Relaxed structures: NiAgAl2

Films of NiAgAl2 with (110) faces were cut to different thicknesses. Each has the bulk's composition, and bare surfaces. Indices refer to the conventional cell of the ordered crystal (P4/mmm). The in-plane lattice was held at the bulk's, and all atoms relaxed.

The (110) surface of NiAgAl2 (P4/mmm), 6.1 Å film, relaxed in r2SCAN:
12
Lattice="6.6457 0 0 0 4.0935 0 0 0 17.0958" pbc="T T F"
Ag 3.323 2.047 6.409
Al 1.389 0 6.474
Al 5.256 0 6.474
Ni 0 2.047 6.683
Ni 0 0 8.548
Ag 3.323 0 8.548
Al 1.463 2.047 8.548
Al 5.183 2.047 8.548
Ni 0 2.047 10.413
Al 1.389 0 10.622
Al 5.256 0 10.622
Ag 3.323 2.047 10.686

The (110) surface of NiAgAl2 (P4/mmm), 6.1 Å film, relaxed in PBEsol:
12
Lattice="6.5722 0 0 0 4.0962 0 0 0 17.0958" pbc="T T F"
Ag 3.286 2.048 6.419
Al 1.393 0 6.463
Al 5.179 0 6.463
Ni 0 2.048 6.678
Ni 0 0 8.548
Ag 3.286 0 8.548
Al 1.457 2.048 8.548
Al 5.115 2.048 8.548
Ni 0 2.048 10.418
Al 1.393 0 10.633
Al 5.179 0 10.633
Ag 3.286 2.048 10.676

The (110) surface of NiAgAl2 (P4/mmm), 8.2 Å film, relaxed in r2SCAN:
16
Lattice="6.6457 0 0 0 4.0935 0 0 0 19.1437" pbc="T T F"
Ag 3.323 2.047 6.427
Al 1.372 0 6.452
Al 5.273 0 6.452
Ni 0 2.047 6.647
Ag 3.323 0 8.527
Al 1.424 2.047 8.537
Al 5.222 2.047 8.537
Ni 0 0 8.59
Al 1.424 0 10.606
Al 5.222 0 10.606
Ni 0 2.047 10.554
Ag 3.323 2.047 10.617
Ni 0 0 12.497
Ag 3.323 0 12.717
Al 1.372 2.047 12.692
Al 5.273 2.047 12.692

The (110) surface of NiAgAl2 (P4/mmm), 8.2 Å film, relaxed in PBEsol:
16
Lattice="6.5722 0 0 0 4.0962 0 0 0 19.1437" pbc="T T F"
Al 1.379 0 6.434
Al 5.193 0 6.434
Ag 3.286 2.048 6.435
Ni 0 2.048 6.638
Ag 3.286 0 8.532
Al 1.418 2.048 8.537
Al 5.154 2.048 8.537
Ni 0 0 8.58
Al 1.418 0 10.606
Al 5.154 0 10.606
Ni 0 2.048 10.563
Ag 3.286 2.048 10.612
Ni 0 0 12.505
Ag 3.286 0 12.708
Al 1.379 2.048 12.71
Al 5.193 2.048 12.71

The (110) surface of NiAgAl2 (P4/mmm), 10.2 Å film, relaxed in r2SCAN:
20
Lattice="6.6457 0 0 0 4.0935 0 0 0 21.1916" pbc="T T F"
Al 1.371 0 6.445
Al 5.275 0 6.445
Ag 3.323 2.047 6.433
Ni 0 2.047 6.66
Ag 3.323 0 8.529
Al 1.42 2.047 8.547
Al 5.225 2.047 8.547
Ni 0 0 8.571
Al 1.407 0 10.596
Al 5.239 0 10.596
Ni 0 2.047 10.596
Ag 3.323 2.047 10.596
Ni 0 0 12.621
Al 1.42 2.047 12.644
Al 5.225 2.047 12.644
Ag 3.323 0 12.663
Ni 0 2.047 14.532
Al 1.371 0 14.746
Al 5.275 0 14.746
Ag 3.323 2.047 14.758

The (110) surface of NiAgAl2 (P4/mmm), 10.2 Å film, relaxed in PBEsol:
20
Lattice="6.5722 0 0 0 4.0962 0 0 0 21.1916" pbc="T T F"
Al 1.377 0 6.425
Al 5.195 0 6.425
Ag 3.286 2.048 6.442
Ni 0 2.048 6.65
Ag 3.286 0 8.531
Al 1.417 2.048 8.543
Al 5.155 2.048 8.543
Ni 0 0 8.558
Al 1.4 0 10.596
Al 5.172 0 10.596
Ni 0 2.048 10.596
Ag 3.286 2.048 10.596
Ni 0 0 12.633
Al 1.417 2.048 12.649
Al 5.155 2.048 12.649
Ag 3.286 0 12.66
Ni 0 2.048 14.542
Ag 3.286 2.048 14.75
Al 1.377 0 14.767
Al 5.195 0 14.767

The (110) surface of NiAgAl2 (P4/mmm), 12.3 Å film, relaxed in r2SCAN:
24
Lattice="6.6457 0 0 0 4.0935 0 0 0 23.2395" pbc="T T F"
Ag 3.323 2.047 6.445
Al 1.367 0 6.465
Al 5.279 0 6.465
Ni 0 2.047 6.657
Ag 3.323 0 8.537
Al 1.416 2.047 8.548
Al 5.23 2.047 8.548
Ni 0 0 8.592
Al 1.398 0 10.602
Al 5.248 0 10.602
Ni 0 2.047 10.596
Ag 3.323 2.047 10.6
Ni 0 0 12.644
Ag 3.323 0 12.64
Al 1.398 2.047 12.637
Al 5.248 2.047 12.637
Ni 0 2.047 14.648
Al 1.416 0 14.691
Al 5.23 0 14.691
Ag 3.323 2.047 14.702
Ni 0 0 16.583
Ag 3.323 0 16.795
Al 1.367 2.047 16.775
Al 5.279 2.047 16.775

The (110) surface of NiAgAl2 (P4/mmm), 12.3 Å film, relaxed in PBEsol:
24
Lattice="6.5722 0 0 0 4.0962 0 0 0 23.2395" pbc="T T F"
Al 1.377 0 6.447
Al 5.195 0 6.447
Ag 3.286 2.048 6.452
Ni 0 2.048 6.651
Ag 3.286 0 8.544
Al 1.417 2.048 8.543
Al 5.155 2.048 8.543
Ni 0 0 8.58
Al 1.394 0 10.598
Al 5.178 0 10.598
Ni 0 2.048 10.594
Ag 3.286 2.048 10.603
Ni 0 0 12.646
Ag 3.286 0 12.637
Al 1.394 2.048 12.642
Al 5.178 2.048 12.642
Al 1.417 0 14.697
Al 5.155 0 14.697
Ni 0 2.048 14.66
Ag 3.286 2.048 14.695
Ni 0 0 16.589
Ag 3.286 0 16.788
Al 1.377 2.048 16.793
Al 5.195 2.048 16.793
